Cubic Au4AsF from first principles

Au4AsF was modelled from Ag4NF (P-43m; itself made from Cu2O by substitution) by replacing Ag by Au, then replacing N by As.

How was it computed?
Structure relaxed by PBEsol in the program VASP. Also run on that structure: the hybrid r2SCANh (VASP). Relaxed separately: the machine-learned potential PET-MAD-S 1.6 and PBE+D3(BJ) (Quantum ESPRESSO).

Computing times, on virtual CPUs of a shared server
Method | k-points | One run
PBEsol (VASP) | 6×6×6 | not given
PBE+D3(BJ) (Quantum ESPRESSO) | 6×6×6 | 86 s on 2 CPUs
r2SCANh (VASP) | 3×3×3 | not given
PET-MAD-S 1.6 | n/a | under 1 s on 1 CPU
One run is the wall time to compute the 6-atom cell from scratch, at fixed geometry with those k-points, plus any analysis of its bands, orbitals and charges, which differs between methods.

A machine-learned potential finds that this structure, once disturbed, distorts and gains at least 163 meV per atom.

Where are the atoms?
data_Au4AsF
_symmetry_space_group_name_H-M 'P-43m'
_symmetry_Int_Tables_number 215
_cell_length_a 5.203
_cell_length_b 5.203
_cell_length_c 5.203
_cell_angle_alpha 90
_cell_angle_beta 90
_cell_angle_gamma 90
loop_
_atom_site_label
_atom_site_fract_x
_atom_site_fract_y
_atom_site_fract_z
As1 0 0 0
F1 0.5 0.5 0.5
Au1 0.2563 0.2563 0.7437

What does the calculation predict?
Method | Band gap (eV) | Formation energy (eV/atom) | Volume per atom (Å³) | Highest TO phonon at Γ (cm⁻¹)
PBEsol | 0.17 | 0.189 | 23.48 | 352
r2SCANh | 1.12 | n/a | n/a | n/a
PET-MAD-S 1.6 | n/a | 0.011 | 23.94 | 344
PBE+D3(BJ) | 0.16 | n/a | 24.21 | n/a

The PBEsol gap is so narrow that the bands may be crossed or inverted.

What is known of its stability?
At 0 K, PBEsol finds it unstable against strain. In PBEsol it is unstable against its elements.